Ba2MnCoO6 (P-3m1)

This crystal was derived from BaCoO3 (P-6m2) by replacing 50% of the Co by Mn in an ordered pattern.

How was it computed?
The geometry is from r2SCAN (VASP, 520 eV cutoff) under symmetry constraints. Values from PBEsol (VASP) and the machine-learned potential PET-OMat-S follow a separate relaxation.

Computing times, on virtual CPUs of a shared Intel Xeon server
Method | k-points | One run
r2SCAN (VASP) | 7×7×7 | not given
r2SCAN (GPAW) | 7×7×7 | 7.1 min on 8 CPUs
PBEsol (VASP) | 7×7×7 | not given
LAK (VASP) | 7×7×7 | not given
HSE06 (VASP) | 4×4×4 | not given
PET-OMat-S | n/a | under 1 s on 1 CPU
One run is the wall time to compute the 10-atom cell from scratch, at fixed geometry with those k-points, plus any analysis of its bands, orbitals and charges, which differs between methods.

r2SCAN tends to overstate a metal's moments. r2SCAN often misses the gap of magnetic compounds like this one. The formation energy's elemental references include antiferromagnetic fcc Mn. The density of states is a broadened average over interpolated bands, and can be 20% or more from the value at the Fermi level itself. The spins were started parallel, and another order may lie lower. A review of the runs doubts the spin moment per atom from HSE06 (VASP), as the run may have ended in a false, metastable or unconverged electronic or spin state.

Where are the atoms?
The crystal is trigonal (P-3m1). Its primitive cell in fractional coordinates:
a, b, c = 5.682, 5.682, 4.787 Å; α, β, γ = 90°, 90°, 120°
O 0.2974 0.1487 0.5032
O 0.8513 0.7026 0.5032
O 0.8513 0.1487 0.5032
O 0.7026 0.8513 0.9968
O 0.1487 0.2974 0.9968
O 0.1487 0.8513 0.9968
Mn 0 0 0.25
Co 0 0 0.75
Ba 0.3333 0.6667 0.5127
Ba 0.6667 0.3333 0.9873

What is known of its stability?
At 0 K, PET-OMat-S finds almost no stiffness against one strain.

What does the calculation predict?
Property | Method and value
Formation energy (eV/atom) | r2SCAN gives −2.333
Spin moment per atom (μB) | r2SCAN gives 0.40, PBEsol gives 0.20
Volume per atom (Å³) | r2SCAN gives 13.38, PET-OMat-S gives 14.01
Density of states within 0.4 eV of E_F (states/eV per atom) | r2SCAN gives 0.42, PBEsol gives 0.37

It has no band gap in r2SCAN, and the states at the Fermi level are mainly Co d.